Crystal record: Na3BiCr2O6 (C2/m)

The starting structure is that of Na3SbFe2O6 (C2/m), with Fe replaced by Cr, and Sb replaced by Bi.

VASP relaxed the atoms and the lattice in PBE+U, with PBE PAW potentials (O, Na_pv, Cr_pv, Bi), a 520 eV cutoff, Gaussian smearing of 0.05 eV, U = 3.7 eV on Cr d and 5×5×4 k-points along the computed cell's own vectors. r2SCAN was run once at that geometry, with no U, from the same starting spins. Its potential for Cr has the 3p shell in the core. The spins are collinear and spin–orbit coupling is left out, so no moment has an orbital part. An atom's moment is the part within a sphere round it, so the atoms' moments needn't add up to the cell's. In a test, such moments on V to Ni lay typically 0.2 to 0.4 μB from measured ordered moments. In a test, a search of spin orders like the one below ended with antiparallel spins for three in four known antiferromagnets, and with parallel ones for seven in eight ferromagnets.

Computing times, on virtual CPUs of a shared Intel Xeon server
Method | k-points | Work | Runs | Total CPU time
PBE+U (VASP) | 5×5×4 | 1 cell of 12 atoms, relaxed | 5 | 69 min
r2SCAN (VASP) | 5×5×4 | 1 cell of 12 atoms, fixed geometry | 1 | 14 min
A total includes any relaxation, mostly from another method's geometry, and further runs for band edges, spin states, other properties or references, whose cells and meshes can differ.

The PBE+U formation energy is against the pure elements, each relaxed by the same method but with no U on Cr. It includes the fitted corrections of Wang et al. (2021) that the Materials Project uses: −0.687 eV for each O and −1.999 eV for each Cr. In a test on known compounds, such values lay typically 0.05 eV per atom from measured enthalpies, and over 0.18 in one case of ten. It doesn't show whether the crystal is stable against other compounds.

Net spin moment of the 12-atom cell: PBE+U gives 6.00 μB, r2SCAN gives 6.00 μB
Formation energy: PBE+U gives −1.996 eV/atom
Volume: PBE+U gives 12.37 Å³ per atom

In PBE+U the state given has parallel spins, and a gap at the computed k-points. Its spins started with sizes of 4 μB on Cr. The crystal was first relaxed from a start with parallel spins, and two other patterns of signs were then tried at that geometry. The first state is the one given. The nearest other had antiparallel spins that cancel, and lay within 1 meV per atom of Cr of it, above or below. So small a difference leaves the true order open. The relaxation kept the symmetry of the atoms and their starting spins. Any distortions of under 0.02 Å were then averaged out.

The crystal is monoclinic, C2/m (No. 12), with a = 5.567 Å, b = 9.657 Å, c = 5.829 Å, β = 108.7°. These and the sites are of the conventional cell, and the computed one has 12 atoms.

Element | Site | Position | Spin moment in PBE+U (μB) | Spin moment in r2SCAN (μB)
O | 8j | 0.2537, 0.1855, 0.2043 | −0.02 | 0.00
O | 4i | 0.6987, 0, 0.2077 | −0.02 | 0.00
Na | 2d | 0, 1/2, 1/2 | 0.00 | 0.00
Na | 4h | 0, 0.1689, 1/2 | 0.00 | 0.00
Cr | 4g | 0, 0.3331, 0 | 2.97 | 2.91
Bi | 2a | 0, 0, 0 | 0.00 | −0.01